Relaxed structures: Mn2FeTaO6

One point defect at a time was put into Mn2FeTaO6: Mn vacancy (site 2 of 2); Fe vacancy; Mn-on-Fe antisite. The perfect cell has 40 atoms. Its lattice was held, and the atoms relaxed.

A neutral Mn vacancy (site 2 of 2) in Mn2FeTaO6 (R3), 40-atom cell, spin-polarized, relaxed in r2SCAN:
39
Lattice="0 6.0314 4.6697 -5.2233 -3.0157 4.6697 5.2233 -3.0157 4.6697" pbc="T T T"
Mn 2.563 -1.487 2.31
Mn -2.573 -1.439 2.344
O 1.009 1.335 2.986
O 0.602 -1.631 3.1
O -1.738 0.281 3.135
Fe 0.028 0.035 3.977
Mn -5.174 -3.006 4.737
O -0.88 -1.536 5.321
O 1.587 -0.115 5.308
O -0.869 1.501 5.292
O 1.935 -3.04 5.442
O 4.254 -1.302 5.425
O -3.584 -0.218 5.389
O 1.622 3.178 5.446
O -1.024 4.376 5.448
O -3.232 -3.123 5.471
Ta 2.5 -1.4 6.287
Ta -0.071 2.891 6.298
Ta -2.468 -1.458 6.376
Mn -5.187 -0.039 6.958
O 3.298 -0.002 7.621
O 3.642 2.94 7.642
O 0.73 -4.639 7.689
O -1.689 -2.848 7.719
O -2.068 -0.126 7.72
O -4.363 1.707 7.712
O -1.633 2.893 7.664
O 1.213 -1.681 7.842
O 0.841 1.907 7.834
Fe 0.003 -3.062 8.606
Fe -2.639 1.535 8.589
Fe 2.664 1.545 8.579
Mn 2.596 -1.556 9.137
Mn 0.023 3.033 9.141
Mn -2.569 -1.464 9.335
O 1.742 0.039 10.015
O -0.863 1.431 10.012
O -0.63 -1.549 10.078
Ta 0.051 0.009 10.963

A neutral Mn vacancy (site 2 of 2) in Mn2FeTaO6 (R3), 40-atom cell, spin-polarized, relaxed in PBEsol:
39
Lattice="0 5.9212 4.6973 -5.1279 -2.9606 4.6973 5.1279 -2.9606 4.6973" pbc="T T T"
O 0.927 1.431 3.014
O 0.66 -1.604 3.144
O -1.749 0.208 3.16
Fe 0.024 0.048 3.989
Mn -5.095 -2.961 4.719
O -0.878 1.46 5.344
O -0.842 -1.517 5.378
O 1.579 -0.062 5.351
O 1.905 -3.024 5.511
O 4.231 -1.304 5.503
O -3.554 -0.178 5.473
O 1.65 3.138 5.539
O -1.001 4.347 5.537
O -3.233 -3.09 5.555
Ta -2.399 -1.417 6.448
Ta 2.432 -1.361 6.367
Ta -0.063 2.802 6.386
O 0.834 -4.586 7.721
O -1.731 -2.893 7.739
O 3.353 -0.005 7.651
O -4.353 1.582 7.736
O -1.663 2.928 7.691
O 3.557 2.998 7.681
O -1.964 -0.139 7.797
O 1.16 -1.606 7.876
O 0.801 1.821 7.873
Fe 2.648 1.509 8.632
Fe -0.013 -3.04 8.652
Fe -2.605 1.535 8.65
Mn 2.538 -1.554 9.177
Mn 0.047 2.981 9.189
Mn -2.544 -1.413 9.356
O 1.729 -0.006 10.062
O -0.818 1.455 10.073
O -0.675 -1.548 10.163
Ta 0.052 0.011 11.034
Mn 0.024 -3.001 11.567
Mn -2.619 1.499 11.613
Mn 2.614 1.544 11.624

A neutral Fe vacancy in Mn2FeTaO6 (R3), 40-atom cell, spin-polarized, relaxed in r2SCAN:
{"group": "R3", "cell": {"a": 10.447, "c": 14.009}, "sites": [["Fe", "9b", 0.1686, 0.8274, 0.0557], ["Mn", "3a", 0, 0, 0.0012], ["Mn", "3a", 0, 0, 0.5248], ["Mn", "9b", 0.1634, 0.8265, 0.8307], ["Mn", "9b", 0.172, 0.8237, 0.3384], ["O", "9b", 0.0004, 0.161, 0.4583], ["O", "9b", 0.0022, 0.8135, 0.9456], ["O", "9b", 0.0086, 0.65, 0.1103], ["O", "9b", 0.0087, 0.3514, 0.6196], ["O", "9b", 0.0132, 0.8568, 0.6015], ["O", "9b", 0.0181, 0.1597, 0.1173], ["O", "9b", 0.1493, 0.4557, 0.4482], ["O", "9b", 0.1694, 0.1577, 0.2803], ["Ta", "3a", 0, 0, 0.217], ["Ta", "9b", 0.1597, 0.3366, 0.5486]]}

A neutral Fe vacancy in Mn2FeTaO6 (R3), 40-atom cell, spin-polarized, relaxed in PBEsol:
{"group": "R3", "cell": {"a": 10.256, "c": 14.092}, "sites": [["Fe", "9b", 0.1688, 0.3389, 0.0548], ["Mn", "3a", 0, 0, 0.0035], ["Mn", "3a", 0, 0, 0.5234], ["Mn", "9b", 0.1622, 0.8271, 0.8356], ["Mn", "9b", 0.1723, 0.8263, 0.345], ["O", "9b", 0.0016, 0.6469, 0.1079], ["O", "9b", 0.0018, 0.3438, 0.6189], ["O", "9b", 0.0041, 0.1629, 0.4571], ["O", "9b", 0.0056, 0.8484, 0.6019], ["O", "9b", 0.0066, 0.1558, 0.1166], ["O", "9b", 0.0075, 0.8214, 0.942], ["O", "9b", 0.1466, 0.4572, 0.4471], ["O", "9b", 0.1677, 0.6708, 0.9459], ["Ta", "3a", 0, 0, 0.216], ["Ta", "9b", 0.1595, 0.334, 0.5485]]}

A neutral Mn-on-Fe antisite in Mn2FeTaO6 (R3), 40-atom cell, spin-polarized, relaxed in r2SCAN:
40
Lattice="0 6.0314 4.6697 -5.2233 -3.0157 4.6697 5.2233 -3.0157 4.6697" pbc="T T T"
O 0.724 -1.731 3.036
O -1.887 0.011 2.963
O 1.111 1.447 3.022
Mn -0.031 -0.02 3.916
Mn -5.196 -2.992 4.666
Mn -0.011 -2.991 4.65
Mn -2.632 1.518 4.72
O -0.983 4.37 5.343
O -3.254 -3.065 5.406
O 1.954 -3.134 5.444
O 4.284 -1.324 5.431
O -3.634 -0.154 5.375
O 1.638 -0.176 5.437
O 1.677 3.224 5.352
O -0.912 -1.329 5.486
O -0.697 1.475 5.451
Ta -2.637 -1.492 6.335
Ta 0.03 3.049 6.301
Ta 2.618 -1.516 6.355
Mn -0.016 0.005 6.921
Mn -2.607 -4.479 7.003
Mn -5.214 0.013 7.024
O -1.651 3.037 7.647
O 0.676 -4.591 7.685
O -1.716 -2.798 7.726
O 1.023 -1.578 7.718
O 3.31 -0.171 7.745
O -1.901 -0.025 7.671
O 0.868 1.648 7.682
O -4.338 1.738 7.691
O 3.638 2.896 7.669
Fe 2.587 1.49 8.544
Fe 0.011 -2.983 8.584
Fe -2.606 1.545 8.55
Mn -2.612 -1.51 9.316
O -1.002 1.356 10.03
O -0.636 -1.534 10.066
O 1.736 0.275 10.184
Ta -0.054 0.02 11.023
Mn 2.575 1.515 11.486

A neutral Mn-on-Fe antisite in Mn2FeTaO6 (R3), 40-atom cell, spin-polarized, relaxed in PBEsol:
40
Lattice="0 5.9212 4.6973 -5.1279 -2.9606 4.6973 5.1279 -2.9606 4.6973" pbc="T T T"
O -1.865 0.023 2.996
O 0.76 -1.67 3.069
O 1.049 1.478 3.057
Mn -0.03 -0.005 3.91
O 1.855 -3.034 5.443
O -3.546 -0.091 5.437
O 1.674 3.133 5.436
O -3.252 -3.025 5.476
O -0.855 -1.313 5.511
O 4.251 -1.32 5.477
O 1.595 -0.088 5.476
O -0.725 1.408 5.493
O -1.012 4.348 5.483
Ta -2.58 -1.461 6.397
Ta 2.554 -1.483 6.379
Ta 0.014 2.966 6.396
Mn -0.011 0.002 6.867
O 0.8 -4.515 7.725
O 0.966 -1.471 7.739
O -1.777 -0.071 7.733
O 0.801 1.556 7.723
O 3.559 2.925 7.748
O -1.605 2.962 7.74
O -1.728 -2.822 7.758
O 3.317 -0.158 7.785
O -4.317 1.629 7.764
Fe 0.012 -2.935 8.631
Fe -2.56 1.489 8.625
Fe 2.543 1.476 8.618
Mn -2.548 -1.466 9.33
Mn -0.023 2.964 9.331
Mn 2.54 -1.457 9.356
O -0.668 -1.528 10.146
O -0.978 1.372 10.138
O 1.735 0.223 10.253
Ta -0.032 0.009 11.115
Mn 2.539 1.471 11.54
Mn -2.556 1.509 11.64
Mn -0.009 -2.951 11.653
Mn 0.014 0.002 14.052
